Relaxed structures: V2S3

In V2S3, one S atom in 18 (site 2 of 3) was replaced by Cl, Se or Br. All runs used one cell of 30 atoms, in which the atoms and the lattice relaxed.

V2S3 (P-1), spin-polarized, relaxed in PBEsol:
{"group": "P-1", "cell": {"a": 5.532, "b": 5.617, "c": 6.484, "alpha": 65.27, "beta": 65.5, "gamma": 60.52}, "sites": [["S", "2i", 0.0843, 0.4178, 0.7651], ["S", "2i", 0.2406, 0.9188, 0.2629], ["S", "2i", 0.4144, 0.7519, 0.7515], ["V", "1a", 0, 0, 0], ["V", "1h", 0.5, 0.5, 0.5], ["V", "2i", 0.1607, 0.2096, 0.4946]]}

V2S3 (P-1), spin-polarized, relaxed in r2SCAN (doubtful):
{"group": "P-1", "cell": {"a": 5.904, "b": 6.023, "c": 6.562, "alpha": 63.25, "beta": 64.65, "gamma": 61.36}, "sites": [["S", "2i", 0.0929, 0.4078, 0.739], ["S", "2i", 0.2328, 0.9097, 0.2677], ["S", "2i", 0.4007, 0.7526, 0.7537], ["V", "1a", 0, 0, 0], ["V", "1h", 0.5, 0.5, 0.5], ["V", "2i", 0.1999, 0.1772, 0.4676]]}

Cl substituting for S (site 2 of 3) in V2S3 (P-1), 1 in 18, spin-polarized, relaxed in PBEsol:
30
Lattice="0.0669 3.2668 -5.7037 0.0795 -6.4822 -5.706 -8.3574 -4.8761 -0.0309" pbc="T T T"
S -7.206 -6.29 -10.228
S -1.683 -3.036 -10.057
S -4.367 -4.567 -10.045
V -5.442 -6.264 -8.734
S -6.357 -7.86 -7.299
S -6.331 -4.648 -7.264
S -3.551 -3.044 -7.261
S -0.756 -1.385 -7.168
Cl -3.526 -6.271 -7.13
S -0.705 -4.651 -7.116
V -5.293 -9.265 -5.854
V -8.117 -7.767 -5.785
V -8.12 -4.596 -5.788
V -5.333 -3.191 -5.788
V -5.611 -6.306 -5.746
V -2.526 -4.377 -5.746
V -2.7 -1.495 -5.747
V -2.494 1.628 -5.714
V 0.005 3.213 -5.693
S -4.453 -4.697 -4.376
S -4.543 -1.381 -4.41
S -7.269 -6.278 -4.268
S -7.222 -3.06 -4.296
S -1.652 -2.962 -4.262
S -1.678 0.142 -4.303
V -2.635 -4.683 -2.918
V -8.199 -4.668 -2.841
S -3.584 -3.042 -1.54
S -0.835 -1.517 -1.539
S -6.403 -4.659 -1.321

Cl substituting for S (site 2 of 3) in V2S3 (P-1), 1 in 18, spin-polarized, relaxed in r2SCAN (doubtful):
30
Lattice="0.0621 3.497 -5.6321 0.1234 -7.087 -5.7187 -8.881 -5.253 -0.0628" pbc="T T T"
S -7.595 -6.856 -10.145
S -4.673 -5.167 -10.104
S -1.794 -3.334 -9.961
V -5.754 -6.858 -8.706
Cl -3.703 -6.866 -7.193
S -6.591 -5.134 -7.181
S -0.667 -5.126 -7.178
S -6.661 -8.514 -7.144
S -3.729 -3.262 -7.074
S -0.842 -1.585 -7.039
V -8.556 -5.085 -5.936
V -2.575 -5.041 -5.856
V -8.676 -8.602 -5.822
V -5.754 -3.323 -5.757
V -2.648 -8.637 -5.738
V 0.086 -6.88 -5.589
V -5.914 -6.837 -5.547
V -2.903 -1.55 -5.538
S -4.658 -5.091 -4.478
S -7.737 -3.372 -4.403
S -1.787 -3.37 -4.372
S -1.726 0.199 -4.386
S -7.818 -6.823 -4.333
S -4.884 -1.53 -4.322
V -2.797 -5.078 -2.889
V -8.735 -5.039 -2.927
S -3.724 -3.305 -1.496
S -6.86 -5.064 -1.431
S -0.837 -1.499 -1.408
V -5.718 -3.29 -0.299

Se substituting for S (site 2 of 3) in V2S3 (P-1), 1 in 18, spin-polarized, relaxed in PBEsol:
30
Lattice="0.0622 3.2714 -5.6889 0.0691 -6.4886 -5.6899 -8.3643 -4.8865 -0.0401" pbc="T T T"
S -7.231 -6.299 -10.201
S -4.393 -4.585 -10.012
S -1.683 -3.035 -10.045
V -5.444 -6.277 -8.694
S -6.382 -7.893 -7.276
S -6.357 -4.662 -7.248
S -3.574 -3.021 -7.223
S -0.754 -1.381 -7.177
Se -3.485 -6.264 -7.143
S -0.699 -4.653 -7.101
V -5.306 -9.301 -5.829
V -8.193 -7.777 -5.767
V -5.597 -6.353 -5.755
V -8.144 -4.604 -5.774
V -2.511 -4.37 -5.763
V -5.435 -3.176 -5.766
V -2.642 -1.48 -5.724
V -2.554 1.626 -5.733
V 0.056 3.203 -5.674
S -4.463 -4.697 -4.396
S -4.545 -1.387 -4.406
S -7.283 -6.291 -4.262
S -7.242 -3.075 -4.262
S -1.695 0.169 -4.26
S -1.658 -2.948 -4.222
V -2.652 -4.69 -2.942
V -8.213 -4.69 -2.845
S -3.598 -3.063 -1.546
S -0.833 -1.52 -1.526
S -6.402 -4.667 -1.352

Br substituting for S (site 2 of 3) in V2S3 (P-1), 1 in 18, spin-polarized, relaxed in PBEsol:
30
Lattice="-0.0108 3.2663 -5.7163 0.0048 -6.4769 -5.7158 -8.4441 -4.8711 -0.144" pbc="T T T"
S -4.599 -4.669 -10.298
S -7.54 -6.223 -10.11
S -1.868 -3 -10.121
V -5.596 -6.302 -8.876
S -6.52 -7.87 -7.398
S -6.47 -4.671 -7.405
Br -3.572 -6.296 -7.294
S -0.835 -4.551 -7.267
S -0.78 -1.404 -7.286
S -3.638 -2.976 -7.165
V -5.835 -9.418 -5.928
V -8.366 -7.93 -5.894
V -8.288 -4.733 -5.922
V -5.781 -6.235 -5.834
V -2.548 -4.384 -5.755
V -5.569 -3.312 -5.846
V -2.459 -1.378 -5.757
V -0.013 -6.082 -5.733
V -2.447 1.617 -5.748
S -4.657 -1.386 -4.647
S -7.43 -3.012 -4.525
S -7.44 -6.323 -4.383
S -4.583 -4.72 -4.418
S -1.7 0.174 -4.26
S -1.741 -2.947 -4.218
V -8.293 -4.645 -2.992
V -2.761 -4.665 -2.916
S -6.478 -4.727 -1.508
S -0.737 -1.436 -1.454
S -3.647 -3.073 -1.385

Br substituting for S (site 2 of 3) in V2S3 (P-1), 1 in 18, spin-polarized, relaxed in r2SCAN (doubtful):
30
Lattice="-0.0213 3.504 -5.7063 -0.0196 -6.8804 -5.667 -9.1212 -5.2042 -0.1457" pbc="T T T"
V -8.951 -8.383 -11.406
S -8.043 -6.565 -10.213
S -5.058 -4.994 -10.226
S -1.984 -3.117 -10.16
V -6.14 -6.659 -8.769
Br -3.918 -6.679 -7.301
S -7.049 -8.308 -7.167
S -6.994 -4.983 -7.213
S -3.927 -3.181 -7.161
S -0.814 -4.958 -7.085
S -1.001 -1.458 -7.118
V -9.125 -4.787 -6.046
V -2.784 -4.721 -5.781
V -5.99 -3.287 -5.84
V -6.038 -6.61 -5.668
V -0.048 -3.14 -5.742
V -2.845 1.834 -5.686
V -2.915 -1.6 -5.616
S -8.136 -6.569 -4.575
S -4.825 -4.935 -4.46
S -8.002 -3.268 -4.481
S -5.083 -1.485 -4.499
S -1.876 0.228 -4.353
S -1.911 -3.215 -4.221
V -9.022 -4.948 -3.053
V -2.929 -5.011 -2.866
S -7.031 -5.09 -1.611
S -0.91 -1.417 -1.471
S -3.884 -3.368 -1.384
V -6.079 -3.366 -0.352
